Magnetic moments of Eu2CuHg8 (P4/mmm)

The starting structure is that of La2RhIn8 (P4/mmm), with La replaced by Eu, In replaced by Hg, and Rh replaced by Cu.

VASP relaxed the atoms and the lattice in PBE+U, with PBE PAW potentials (Cu, Eu, Hg), a 520 eV cutoff, Gaussian smearing of 0.1 eV, U = 6 eV on Eu f and 6×6×2 k-points along the computed cell's own vectors. The spins are collinear and spin–orbit coupling is left out, so no moment has an orbital part. An atom's moment is the part within a sphere round it, so the atoms' moments needn't add up to the cell's. In a test, a search of spin orders like the one below ended with antiparallel spins for three in four known antiferromagnets, and with parallel ones for seven in eight ferromagnets.

Computing times, on virtual CPUs of a shared server
Method | k-points | Work | Runs | Total CPU time
PBE+U (VASP) | 6×6×2 | 1 cell of 11 atoms, relaxed | 10 | 44 h
A total includes any relaxation, mostly from another method's geometry, and further runs for band edges, spin states, other properties or references, whose cells and meshes can differ.

The PBE+U formation energy is against the pure elements, each relaxed by the same method, and has no fitted corrections. In a test on known compounds, such values lay typically 0.05 eV per atom from measured enthalpies, and over 0.18 in one case of ten. It doesn't show whether the crystal is stable against other compounds.

The crystal is tetragonal, P4/mmm (No. 123), with a = 4.813 Å, c = 12.660 Å. These and the sites are of the conventional cell, and the computed one has 11 atoms.

Element | Site | Position | Spin moment in PBE+U (μB)
Cu | 1a | 0, 0, 0 | 0.00
Eu | 2g | 0, 0, 0.3007 | 6.75
Hg | 2e | 0, 1/2, 1/2 | 0.01
Hg | 4i | 0, 1/2, 0.1194 | 0.00
Hg | 2h | 1/2, 1/2, 0.3184 | 0.01

Property | Method and value
Net spin moment of the 11-atom cell | PBE+U gives 14.52 μB
Formation energy | PBE+U gives −0.260 eV/atom
Volume | PBE+U gives 26.67 Å³ per atom

In PBE+U the state given has parallel spins, and no gap or one of under 0.1 eV. Its spins started with sizes of 7 μB on Eu. The crystal was first relaxed from a start with parallel spins, and two other patterns of signs were then tried at that geometry. The first state is the one given. The nearest other had antiparallel spins that cancel, and lay 2 meV per atom of Eu above it. So small a difference leaves the true order open. The relaxation kept the symmetry of the atoms and their starting spins. Any distortions of under 0.02 Å were then averaged out.